Relaxed structures: Ti2Ga2SnGe

Biaxial strain was applied to Ti2Ga2SnGe in the (001) plane. Positive strain is tensile. The atoms and the rest of the lattice relaxed, so that the only stress is the imposed one.

Ti2Ga2SnGe (P4mm), -1.2% biaxial strain in the (001) plane, relaxed in PBEsol (VASP):
{"group": "P4mm", "cell": {"a": 3.986, "c": 6.526}, "sites": [["Ga", "1a", 0, 0, 0.3005], ["Ga", "1b", 0.5, 0.5, 0.707], ["Ge", "1a", 0, 0, 0.7014], ["Sn", "1b", 0.5, 0.5, 0.3083], ["Ti", "2c", 0, 0.5, 0.9914]]}

Ti2Ga2SnGe (P4mm), -2.4% biaxial strain in the (001) plane, relaxed in PBEsol (VASP):
{"group": "P4mm", "cell": {"a": 3.938, "c": 6.564}, "sites": [["Ga", "1a", 0, 0, 0.3009], ["Ga", "1b", 0.5, 0.5, 0.7063], ["Ge", "1a", 0, 0, 0.7], ["Sn", "1b", 0.5, 0.5, 0.31], ["Ti", "2c", 0, 0.5, 0.9914]]}

Ti2Ga2SnGe (P4mm), -3.6% biaxial strain in the (001) plane, relaxed in PBEsol (VASP):
{"group": "P4mm", "cell": {"a": 3.889, "c": 6.602}, "sites": [["Ga", "1a", 0, 0, 0.3011], ["Ga", "1b", 0.5, 0.5, 0.7055], ["Ge", "1a", 0, 0, 0.6987], ["Sn", "1b", 0.5, 0.5, 0.3117], ["Ti", "2c", 0, 0.5, 0.9915]]}

Ti2Ga2SnGe (P4mm), -3.6% biaxial strain in the (001) plane, other dimensions held, relaxed in PBEsol (VASP):
{"group": "P4mm", "cell": {"a": 3.889, "c": 6.486}, "sites": [["Ga", "1a", 0, 0, 0.3017], ["Ga", "1b", 0.5, 0.5, 0.706], ["Ge", "1a", 0, 0, 0.6982], ["Sn", "1b", 0.5, 0.5, 0.3109], ["Ti", "2c", 0, 0.5, 0.9916]]}
